Relaxed structures: WMoO4Br4

Sheets with different numbers of (010) layers were taken from layered WMoO4Br4, stacked as in the bulk. Indices refer to the conventional cell of the ordered crystal (Pm). Each sheet stands free in vacuum, and its atoms and in-plane lattice relaxed.

WMoO4Br4 (Pm), relaxed in rev-vdW-DF2 (VASP):
{"group": "Pm", "cell": {"a": 3.874, "b": 8.469, "c": 7.628, "beta": 90.03}, "sites": [["Br", "2c", 0.4845, 0.2886, 0.4546], ["Br", "2c", 0.5077, 0.2898, 0.9526], ["Mo", "1a", 0.5627, 0, 0.4847], ["O", "1a", 0.0113, 0, 0.4694], ["O", "1a", 0.4951, 0, 0.2182], ["O", "1a", 0.508, 0, 0.7174], ["O", "1a", 0.9878, 0, 0.9684], ["W", "1a", 0.4507, 0, 0.9836]]}

A sheet of WMoO4Br4 (Pm), 1 layer, relaxed in rev-vdW-DF2 (VASP):
10
Lattice="3.8779 0 0 -0.0037 7.6264 0 0 0 17.906" pbc="T T F"
Br 1.882 3.471 6.509
Br 1.96 7.269 6.498
O 1.92 1.662 8.953
O 0.041 3.578 8.953
Mo 2.181 3.692 8.953
O 1.967 5.469 8.953
O 3.827 7.383 8.953
W 1.743 7.497 8.953
Br 1.882 3.471 11.397
Br 1.96 7.269 11.408

A sheet of WMoO4Br4 (Pm), 2 layers, relaxed in rev-vdW-DF2 (VASP):
20
Lattice="3.8759 0 0 -0.0038 7.6268 0 0 0 26.3684" pbc="T T F"
Br 1.88 3.471 6.502
Br 1.96 7.269 6.488
O 1.918 1.663 8.945
O 0.042 3.579 8.948
Mo 2.18 3.694 8.946
O 1.966 5.47 8.946
O 3.825 7.384 8.943
W 1.743 7.499 8.942
Br 1.877 3.468 11.391
Br 1.962 7.267 11.398
Br 1.877 3.468 14.978
Br 1.962 7.267 14.971
O 1.918 1.663 17.423
O 0.042 3.579 17.421
Mo 2.18 3.694 17.422
O 1.966 5.47 17.423
O 3.825 7.384 17.425
W 1.743 7.499 17.426
Br 1.88 3.471 19.866
Br 1.96 7.269 19.88
